Relaxed structures: In3NPAs

Films of In3NPAs with (11-20) faces were cut to different thicknesses. Each has the bulk's composition, and bare surfaces. Indices refer to the conventional cell of the ordered crystal (P3m1). The in-plane lattice was held at the bulk's, and all atoms relaxed.

The (11-20) surface of In3NPAs (P3m1), 4.0 Å film, relaxed in PBEsol:
12
Lattice="9.9468 0 0 0 6.8873 0 0 0 14.9885" pbc="T T F"
As 7.619 3.414 6.017
P 4.21 0.794 6.092
In 6.475 1.307 7.088
N 1.026 5.56 7.141
In 9.924 3.775 7.21
In 3.073 5.811 7.334
In 3.073 2.367 7.655
In 9.924 0.332 7.779
N 1.026 2.117 7.847
In 6.475 4.751 7.9
P 4.21 4.238 8.896
As 7.619 6.857 8.972

The (11-20) surface of In3NPAs (P3m1), 6.0 Å film, relaxed in PBEsol:
18
Lattice="9.9468 0 0 0 6.8873 0 0 0 16.9769" pbc="T T F"
As 7.636 3.551 6.04
P 3.892 1.223 6.15
In 6.373 1.356 6.654
N 0.971 5.539 6.832
In 3.023 5.855 6.782
In 0.159 3.598 6.951
In 3.131 2.1 8.488
N 0.924 2.153 8.488
In 6.824 4.32 8.488
P 4.256 4.394 8.488
In 0.306 6.839 8.488
As 7.591 6.821 8.488
In 0.159 3.598 10.026
N 0.971 5.539 10.145
In 3.023 5.855 10.195
In 6.373 1.356 10.323
P 3.892 1.223 10.827
As 7.636 3.551 10.937

The (11-20) surface of In3NPAs (P3m1), 8.0 Å film, relaxed in PBEsol:
24
Lattice="9.9468 0 0 0 6.8873 0 0 0 18.9654" pbc="T T F"
As 7.649 3.556 5.957
P 3.914 1.193 6.065
In 6.373 1.407 6.7
In 3.008 5.9 6.883
N 0.967 5.53 7.037
In 0.056 3.625 7.16
In 3.107 2.154 8.32
In 6.675 4.453 8.256
In 0.319 0.002 8.535
N 0.928 2.194 8.549
P 4.151 4.443 8.549
As 7.614 6.866 8.479
P 4.151 0.999 10.416
In 0.319 3.446 10.43
N 0.928 5.638 10.417
As 7.614 3.422 10.486
In 3.107 5.598 10.645
In 6.675 1.009 10.71
In 0.056 0.182 11.806
N 0.967 2.087 11.928
In 3.008 2.457 12.082
In 6.373 4.85 12.265
P 3.914 4.637 12.9
As 7.649 0.112 13.008
